Relaxed structures: TaSi2

In TaSi2, one Ta atom in 18 was replaced by La or Re. All runs used one cell of 54 atoms, in which the atoms and the lattice relaxed.

La substituting for Ta in TaSi2 (P6422), 1 in 18, relaxed in r2SCAN:
{"group": "C222", "cell": {"a": 8.331, "b": 14.445, "c": 13.277}, "sites": [["La", "2b", 0, 0.5, 0], ["Si", "4e", 0.1472, 0, 0], ["Si", "4f", 0.1576, 0, 0.5], ["Si", "8l", 0.0793, 0.0797, 0.832], ["Si", "8l", 0.0796, 0.2518, 0.1689], ["Si", "8l", 0.0796, 0.2535, 0.6651], ["Si", "8l", 0.0804, 0.0792, 0.3345], ["Si", "8l", 0.0812, 0.4127, 0.3365], ["Si", "8l", 0.0814, 0.412, 0.8213], ["Si", "8l", 0.1576, 0.3328, 0.4997], ["Si", "8l", 0.1676, 0.3247, 0.0043], ["Ta", "2c", 0, 0.5, 0.5], ["Ta", "4g", 0, 0.1669, 0], ["Ta", "4h", 0, 0.1662, 0.5], ["Ta", "4k", 0.25, 0.25, 0.335], ["Ta", "4k", 0.25, 0.25, 0.8305], ["Ta", "8l", 0.2472, 0.0845, 0.663], ["Ta", "8l", 0.2498, 0.0824, 0.1702]]}

La substituting for Ta in TaSi2 (P6422), 1 in 18, relaxed in PBEsol:
{"group": "C222", "cell": {"a": 8.296, "b": 14.383, "c": 13.259}, "sites": [["La", "2b", 0, 0.5, 0], ["Si", "4e", 0.1487, 0, 0], ["Si", "4f", 0.1587, 0, 0.5], ["Si", "8l", 0.0799, 0.08, 0.8322], ["Si", "8l", 0.08, 0.2531, 0.6652], ["Si", "8l", 0.08, 0.2516, 0.1685], ["Si", "8l", 0.0807, 0.0797, 0.3344], ["Si", "8l", 0.0814, 0.4132, 0.3362], ["Si", "8l", 0.0818, 0.4124, 0.8225], ["Si", "8l", 0.1587, 0.3329, 0.4996], ["Si", "8l", 0.1674, 0.3258, 0.0034], ["Ta", "2c", 0, 0.5, 0.5], ["Ta", "4g", 0, 0.167, 0], ["Ta", "4h", 0, 0.1662, 0.5], ["Ta", "4k", 0.25, 0.25, 0.3348], ["Ta", "4k", 0.25, 0.25, 0.8307], ["Ta", "8l", 0.2475, 0.0844, 0.6632], ["Ta", "8l", 0.2499, 0.0824, 0.1697]]}

Re substituting for Ta in TaSi2 (P6422), 1 in 18, relaxed in r2SCAN:
{"group": "C222", "cell": {"a": 8.261, "b": 14.261, "c": 13.114}, "sites": [["Re", "2b", 0, 0.5, 0], ["Si", "4e", 0.1595, 0, 0], ["Si", "4f", 0.159, 0, 0.5], ["Si", "8l", 0.0774, 0.4138, 0.8347], ["Si", "8l", 0.0785, 0.2539, 0.1664], ["Si", "8l", 0.0786, 0.0792, 0.3334], ["Si", "8l", 0.0792, 0.4129, 0.3332], ["Si", "8l", 0.0802, 0.2542, 0.667], ["Si", "8l", 0.0804, 0.0794, 0.8336], ["Si", "8l", 0.1588, 0.3346, 0.001], ["Si", "8l", 0.1593, 0.3332, 0.5], ["Ta", "2c", 0, 0.5, 0.5], ["Ta", "4g", 0, 0.1667, 0], ["Ta", "4h", 0, 0.1669, 0.5], ["Ta", "4k", 0.25, 0.25, 0.3321], ["Ta", "4k", 0.25, 0.25, 0.8358], ["Ta", "8l", 0.2486, 0.0845, 0.1674], ["Ta", "8l", 0.2489, 0.4171, 0.6672]]}

Re substituting for Ta in TaSi2 (P6422), 1 in 18, relaxed in PBEsol:
{"group": "C222", "cell": {"a": 8.23, "b": 14.215, "c": 13.11}, "sites": [["Re", "2b", 0, 0.5, 0], ["Si", "4e", 0.1604, 0, 0], ["Si", "4f", 0.1599, 0, 0.5], ["Si", "8l", 0.078, 0.4141, 0.8348], ["Si", "8l", 0.0791, 0.2534, 0.1664], ["Si", "8l", 0.0792, 0.0797, 0.3334], ["Si", "8l", 0.0797, 0.4133, 0.3332], ["Si", "8l", 0.0807, 0.2537, 0.6671], ["Si", "8l", 0.0807, 0.0798, 0.8336], ["Si", "8l", 0.1596, 0.3344, 0.001], ["Si", "8l", 0.1601, 0.3332, 0.5], ["Ta", "2c", 0, 0.5, 0.5], ["Ta", "4g", 0, 0.1667, 0], ["Ta", "4h", 0, 0.1669, 0.5], ["Ta", "4k", 0.25, 0.25, 0.3323], ["Ta", "4k", 0.25, 0.25, 0.8357], ["Ta", "8l", 0.2489, 0.0844, 0.1673], ["Ta", "8l", 0.249, 0.4171, 0.6672]]}
